Tetragonal NaAlSe2 from first principles

NaAlSe2 was modelled from AgAlSe2 (I-42d) by replacing Ag by Na.

The geometry is from PBEsol (VASP, 450 eV cutoff) under symmetry constraints. Values from the hybrid HSE06 (VASP) and the machine-learned potential MACE-MPA-0+D3(BJ) follow a separate relaxation.

Computing times, on virtual CPUs of a shared Intel Xeon server
Method | k-points | One run
PBEsol (VASP) | 6×6×6 | not given
r2SCAN (GPAW) | 6×6×6 | 3.5 min on 4 CPUs
B1WC (VASP) | 3×3×3 | not given
HSE06 (VASP) | 3×3×3 | not given
MACE-MPA-0+D3(BJ) | n/a | under 1 s on 1 CPU
One run is the wall time to compute the 8-atom cell from scratch, at fixed geometry with those k-points, plus any analysis of its bands, orbitals and charges, which differs between methods. Semilocal runs correct the energies, forces and stresses of B1WC (VASP) and HSE06 (VASP) for a coarse k-mesh, and a single run's time leaves them out.

The cell's proportions changed by 33% as it relaxed. The HSE06 k-mesh is coarse, which can put its gap about 0.05 eV off.

Property | Method and value
Band gap (eV) | PBEsol gives 2.52, HSE06 gives 3.72
Formation energy (eV/atom) | PBEsol gives −1.004, HSE06 gives −1.193, MACE-MPA-0+D3(BJ) gives −1.046
Volume per atom (Å³) | PBEsol gives 25.78, HSE06 gives 26.37, MACE-MPA-0+D3(BJ) gives 24.83
Bulk modulus (GPa) | PBEsol gives 29
Harmonic-mean electron mass (m_e) | PBEsol gives 0.214, HSE06 gives 0.234
Harmonic-mean hole mass (m_e) | PBEsol gives 0.55, HSE06 gives 0.62

In PBEsol the gap is direct; the valence edge is mainly Se p; the conduction edge is mainly Se s and Al s.

At 0 K, PBEsol finds no imaginary vibration at the zone centre, though local-orbital LDA in the program SIESTA finds almost no stiffness against one strain.

The crystal is tetragonal (I-42d). Its primitive cell in POSCAR format:
NaAlSe2
1.0
-3.3216 3.3216 4.6738
3.3216 -3.3216 4.6738
3.3216 3.3216 -4.6738
Al Se Na
2 4 2
Direct
0.25 0.75 0.5
0.5 0.5 0
0.565 0.625 0.44
0.375 0.815 0.94
0.185 0.125 0.56
0.875 0.435 0.06
0.75 0.25 0.5
0 0 0

Na has 4 Se at 2.89 Å; Al has 4 Se at 2.39 Å.